HgGa2S4 (Aem2)

HgGa2S4 was built from MnGa2S4 (I-4) by replacing Mn by Hg, then rearranging the Hg and Ga atoms into a pattern of space group Aem2.

Method
VASP relaxed the cell in PBEsol, with PBE PAW potentials (S, Ga_d, Hg), a 450 eV cutoff, Gaussian smearing of 0.02 eV. That geometry also served for the hybrid HSE06 (VASP).

Computing times, on virtual CPUs of a shared server
Method | k-points | One run
PBEsol (VASP) | 4×4×3 | 2.8 min on 2 CPUs
HSE06 (VASP) | 2×2×2 | 3.6 min on 8 CPUs
One run is the wall time to compute the 14-atom cell from scratch, at fixed geometry with those k-points, plus any analysis of its bands, orbitals and charges, which differs between methods.

Spin-orbit coupling is left out of the properties listed below, though the crystal holds Hg. The formation energy's elemental references include the S8 molecule.

Structure
The crystal is orthorhombic (Aem2). Its primitive cell in POSCAR format:
HgGa2S4
1.0
-2.6909 -2.6909 -5.2427
2.6909 2.6909 -5.2427
5.4893 -5.4893 0
S Hg Ga
8 2 4
Direct
0.3922 0.4298 0.2552
0.8524 0.89 0.7537
0.8508 0.372 0.983
0.3508 0.872 0.517
0.8344 0.3885 0.517
0.3344 0.8885 0.983
0.8922 0.9298 0.2448
0.3524 0.39 0.7463
0.4858 0.0234 0.25
0.9858 0.5234 0.25
0.9719 0.5096 0.75
0.4719 0.0096 0.75
0.4808 0.5184 0.9933
0.9808 0.0184 0.5067

Stability
At 0 K, the machine-learned potential SevenNet-l3i5 finds no imaginary vibration in a supercell of 56 atoms. In PBEsol another ordering, of space group C2, lies 24 meV/atom lower.

Properties
Property | Method and value
Band gap (eV) | PBEsol gives 1.02, HSE06 gives 2.12
Formation energy (eV/atom) | PBEsol gives −0.552
Volume per atom (Å³) | PBEsol gives 22.13

In PBEsol the gap is indirect; the valence edge is mainly S p; the conduction edge is mainly S s, Ga s and S p. Local-orbital PBEsol in the program SIESTA disagrees on the formation energy, giving −0.736 eV/atom. The machine-learned potential SevenNet-l3i5 disagrees on the volume per atom, giving 23.68 Å³.